Crystal record: La3Ir7Rh2 (R-3m)

The starting structure is a calculated one from the Alexandria database (agm005620826).

We optimised the atoms and lattice with plane-wave r2SCAN in our DFT code, keeping the symmetry. We then ran the hybrid HSE06 (our DFT code) on the result. For comparison we relaxed it with PBEsol (our DFT code) and the machine-learned potential MACE-MPA-0.

Computing times, on virtual CPUs of a shared AMD EPYC server
Method | k-points | One run
r2SCAN (our DFT code) | 7×7×4 | 2.2 min on 1 CPU
r2SCAN (VASP) | 7×7×4 | not given
PBEsol (our DFT code) | 7×7×4 | 86 s on 1 CPU
r2SCAN+rVV10 (our DFT code) | 7×7×4 | 93 s on 1 CPU
HSE06 (our DFT code) | 7×7×4 | 54 s on 12 CPUs
HSE12 (our DFT code) | 7×7×4 | 77 s on 12 CPUs
MACE-MPA-0 | n/a | under 1 s on 1 CPU
One run is the wall time to compute the 12-atom cell from scratch, at fixed geometry with those k-points, plus any analysis of its bands, orbitals and charges, which differs between methods.

HSE06 tends to make a metal's bands too wide and its moments too large, so a GGA is often nearer to measurement. The density of states is a broadened average over interpolated bands, and can be 20% or more from the value at the Fermi level itself.

Property | r2SCAN | HSE06 | PBEsol | MACE-MPA-0
Formation energy (eV/atom) | −0.605 | n/a | −0.508 | −0.569
Volume per atom (Å³) | 18.38 | n/a | 17.97 | 18.75
Bulk modulus (GPa) | n/a | n/a | 205 | 180
Density of states within 0.4 eV of E_F (states/eV per atom) | 0.83 | 0.62 | 0.90 | n/a
Highest phonon at Γ (cm⁻¹) | n/a | n/a | 249 | 216

It has no band gap in r2SCAN, and the states at the Fermi level are mainly Ir d and Rh d. It has none in HSE06 or HSE12 either.

At 0 K, PBEsol finds no imaginary vibration at the zone centre.

The crystal is trigonal, R-3m (No. 166, hexagonal axes), with a = 5.361 Å, c = 26.586 Å. Its sites are Rh 6c (0, 0, 0.3319); La 3a (0, 0, 0), 6c (0, 0, 0.1395); Ir 3b (0, 0, 1/2), 18h (0.0033, 0.5017, 0.0804).